Relaxed structures: Ag4BrI3

In Ag4BrI3, one I atom in 12 (site 1 of 3) was replaced by S, Se or Te. All runs used one cell of 32 atoms, in which the atoms and the lattice relaxed.

Ag4BrI3 (P3m1), relaxed in PBEsol:
{"group": "P3m1", "cell": {"a": 4.518, "c": 14.652}, "sites": [["Ag", "1a", 0, 0, 0.255], ["Ag", "1a", 0, 0, 0.7414], ["Ag", "1c", "2/3", "1/3", 0.5085], ["Ag", "1c", "2/3", "1/3", 0.9983], ["Br", "1c", "2/3", "1/3", 0.6913], ["I", "1a", 0, 0, 0.4453], ["I", "1a", 0, 0, 0.9316], ["I", "1c", "2/3", "1/3", 0.1885]]}

S substituting for I (site 1 of 3) in Ag4BrI3 (P3m1), 1 in 12, relaxed in PBEsol:
{"group": "P3m1", "cell": {"a": 8.909, "c": 14.634}, "sites": [["Ag", "1a", 0, 0, 0.0251], ["Ag", "1a", 0, 0, 0.508], ["Ag", "1c", "2/3", "1/3", 0.2495], ["Ag", "1c", "2/3", "1/3", 0.745], ["Ag", "3d", 0.0031, 0.5015, 0.5068], ["Ag", "3d", 0.0049, 0.5025, 0.0022], ["Ag", "3d", 0.1461, 0.2922, 0.2444], ["Ag", "3d", 0.1667, 0.3334, 0.7451], ["Br", "1a", 0, 0, 0.6896], ["Br", "3d", 0.0005, 0.5003, 0.6895], ["I", "1c", "2/3", "1/3", 0.4418], ["I", "1c", "2/3", "1/3", 0.9346], ["I", "3d", 0.0081, 0.5041, 0.1919], ["I", "3d", 0.1621, 0.3242, 0.9344], ["I", "3d", 0.1661, 0.3321, 0.4379], ["S", "1a", 0, 0, 0.1885]]}

Se substituting for I (site 1 of 3) in Ag4BrI3 (P3m1), 1 in 12, spin-polarized, relaxed in PBEsol:
{"group": "P3m1", "cell": {"a": 8.936, "c": 14.678}, "sites": [["Ag", "1a", 0, 0, 0.0173], ["Ag", "1a", 0, 0, 0.5078], ["Ag", "1c", "2/3", "1/3", 0.2493], ["Ag", "1c", "2/3", "1/3", 0.746], ["Ag", "3d", 0.0005, 0.5002, 0.5079], ["Ag", "3d", 0.0051, 0.5026, 0.0012], ["Ag", "3d", 0.1519, 0.3038, 0.2486], ["Ag", "3d", 0.1668, 0.3336, 0.7435], ["Br", "1a", 0, 0, 0.6896], ["Br", "3d", 0.5003, 0.0006, 0.69], ["I", "1c", "2/3", "1/3", 0.441], ["I", "1c", "2/3", "1/3", 0.9351], ["I", "3d", 0.0067, 0.5033, 0.1907], ["I", "3d", 0.1635, 0.327, 0.9326], ["I", "3d", 0.1667, 0.3333, 0.4407], ["Se", "1a", 0, 0, 0.1879]]}

Te substituting for I (site 1 of 3) in Ag4BrI3 (P3m1), 1 in 12, spin-polarized, relaxed in PBEsol:
{"group": "P3m1", "cell": {"a": 8.972, "c": 14.742}, "sites": [["Ag", "1a", 0, 0, 0.0075], ["Ag", "1a", 0, 0, 0.507], ["Ag", "1c", "2/3", "1/3", 0.2483], ["Ag", "1c", "2/3", "1/3", 0.7482], ["Ag", "3d", 0.006, 0.503, 0], ["Ag", "3d", 0.1589, 0.3178, 0.2543], ["Ag", "3d", 0.1668, 0.3337, 0.741], ["Ag", "3d", 0.5018, 0.0036, 0.5095], ["Br", "1a", 0, 0, 0.6889], ["Br", "3d", 0.5013, 0.0025, 0.6906], ["I", "1c", "2/3", "1/3", 0.4394], ["I", "1c", "2/3", "1/3", 0.9364], ["I", "3d", 0.0056, 0.5028, 0.1893], ["I", "3d", 0.1653, 0.3306, 0.9295], ["I", "3d", 0.1677, 0.3354, 0.4447], ["Te", "1a", 0, 0, 0.187]]}
